Relaxed structures: Nb2N

One point defect at a time was put into Nb2N: N vacancy (site 1 of 2); Nb vacancy; Nb interstitial. The perfect cell has 27 atoms. Its lattice was held, and the atoms relaxed.

A neutral Nb vacancy in Nb2N (P-31m), 27-atom cell, relaxed in PBEsol (VASP):
26
Lattice="5.2601 0 4.9475 -2.63 4.5554 4.9475 -2.63 -4.5554 4.9475" pbc="T T T"
Nb -0.876 -1.492 3.747
Nb 1.73 0.012 3.747
N -2.61 4.521 4.926
N 0.006 -0.011 4.953
Nb -1.742 0.059 6.115
Nb 0.82 1.538 6.115
Nb -1.763 -2.992 6.165
Nb 0.897 -1.554 6.197
Nb 3.473 0.031 6.165
Nb -1.792 3.104 6.274
N -0.009 -3.058 7.435
N -2.585 -1.499 7.386
N 2.653 -1.521 7.435
N -2.638 1.522 7.441
N 2.591 1.489 7.386
N 0.001 3.046 7.441
Nb -3.459 -0.033 8.627
Nb 1.758 2.979 8.627
Nb 1.767 -3.061 8.662
Nb -0.899 -1.533 8.661
Nb 1.777 0.012 8.661
Nb -0.873 1.512 8.678
N 0.015 -0.026 9.901
Nb -1.761 -0.008 11.129
Nb 0.888 1.521 11.129
Nb 0.88 -1.524 11.182

A neutral Nb interstitial in Nb2N (P-31m), 27-atom cell, relaxed in PBEsol (VASP):
28
Lattice="5.2601 0 4.9475 -2.63 4.5554 4.9475 -2.63 -4.5554 4.9475" pbc="T T T"
Nb -0.545 -1.317 3.424
Nb 1.877 0.006 3.706
Nb -0.862 1.533 3.705
Nb -2.485 -1.471 4.904
N 0.158 0.055 4.904
N -2.585 4.455 4.896
Nb 0.928 -1.567 6.102
Nb 3.522 -0.011 6.115
Nb 0.975 1.569 6.101
Nb -1.659 2.991 6.096
Nb -1.767 -3.345 6.354
Nb -1.381 0.132 6.384
N -2.572 -1.519 7.321
N 0.049 -3.034 7.373
N 2.69 -1.522 7.434
N -2.573 1.515 7.377
N 2.688 1.506 7.382
N 0.066 3.039 7.377
Nb 1.511 0.088 8.4
Nb 1.843 -3.287 8.453
Nb -0.848 -1.554 8.639
Nb -3.422 0.017 8.638
Nb 1.794 2.991 8.639
Nb -0.838 1.569 8.659
N -0.033 0.035 9.858
Nb -1.741 0.004 11.063
Nb 0.965 1.529 11.065
Nb 0.736 -1.37 11.249
